Relaxed structures: Ca2IrRhZn4

In Ca2IrRhZn4, every Ca atom was replaced by Mg or Sr. Each began in the structure of Ca2IrRhZn4, and the atoms and the lattice relaxed within its symmetry.

Mg2IrRhZn4 (Amm2), relaxed in PBEsol:
{"group": "Amm2", "cell": {"a": 6.965, "b": 3.982, "c": 9.236}, "sites": [["Ir", "2b", 0.5, 0, 0.7707], ["Mg", "2a", 0, 0, 0.9356], ["Mg", "2b", 0.5, 0, 0.0648], ["Rh", "2a", 0, 0, 0.2295], ["Zn", "4c", 0.1887, 0, 0.6365], ["Zn", "4c", 0.3095, 0, 0.3632]]}

Mg2IrRhZn4 (Amm2), relaxed in HSE06:
{"group": "Amm2", "cell": {"a": 7.246, "b": 3.979, "c": 9.203}, "sites": [["Ir", "2b", 0.5, 0, 0.7619], ["Mg", "2a", 0, 0, 0.9425], ["Mg", "2b", 0.5, 0, 0.0574], ["Rh", "2a", 0, 0, 0.2386], ["Zn", "4c", 0.1872, 0, 0.6431], ["Zn", "4c", 0.3121, 0, 0.3566]]}

Sr2IrRhZn4 (Amm2), relaxed in PBEsol:
{"group": "Amm2", "cell": {"a": 7.307, "b": 4.164, "c": 10.866}, "sites": [["Ir", "2b", 0.5, 0, 0.7752], ["Rh", "2a", 0, 0, 0.2239], ["Sr", "2a", 0, 0, 0.9449], ["Sr", "2b", 0.5, 0, 0.0556], ["Zn", "4c", 0.1859, 0, 0.675], ["Zn", "4c", 0.3136, 0, 0.3251]]}

Sr2IrRhZn4 (Amm2), relaxed in HSE06:
{"group": "Amm2", "cell": {"a": 7.546, "b": 4.179, "c": 11.041}, "sites": [["Ir", "2b", 0.5, 0, 0.7707], ["Rh", "2a", 0, 0, 0.228], ["Sr", "2a", 0, 0, 0.948], ["Sr", "2b", 0.5, 0, 0.0523], ["Zn", "4c", 0.1868, 0, 0.6806], ["Zn", "4c", 0.3143, 0, 0.3199]]}

Sr2IrRhZn4 (Amm2), held on the lattice of Ca2IrRhZn4, relaxed in r2SCAN:
{"group": "Amm2", "cell": {"a": 7.067, "b": 4.165, "c": 10.259}, "sites": [["Ir", "2b", 0.5, 0, 0.7807], ["Rh", "2a", 0, 0, 0.2191], ["Sr", "2a", 0, 0, 0.9388], ["Sr", "2b", 0.5, 0, 0.0617], ["Zn", "4c", 0.1877, 0, 0.6579], ["Zn", "4c", 0.3115, 0, 0.342]]}

Sr2IrRhZn4 (Amm2), held on the lattice of Ca2IrRhZn4, relaxed in PBEsol:
{"group": "Amm2", "cell": {"a": 6.865, "b": 4.202, "c": 10.023}, "sites": [["Ir", "2b", 0.5, 0, 0.7852], ["Rh", "2a", 0, 0, 0.2148], ["Sr", "2a", 0, 0, 0.9319], ["Sr", "2b", 0.5, 0, 0.0687], ["Zn", "4c", 0.1882, 0, 0.6468], ["Zn", "4c", 0.3108, 0, 0.3529]]}

Sr2IrRhZn4 (Amm2), held on the lattice of Ca2IrRhZn4, relaxed in HSE06:
{"group": "Amm2", "cell": {"a": 7.238, "b": 4.16, "c": 10.379}, "sites": [["Ir", "2b", 0.5, 0, 0.7764], ["Rh", "2a", 0, 0, 0.2229], ["Sr", "2a", 0, 0, 0.9422], ["Sr", "2b", 0.5, 0, 0.0583], ["Zn", "4c", 0.188, 0, 0.6641], ["Zn", "4c", 0.3119, 0, 0.336]]}
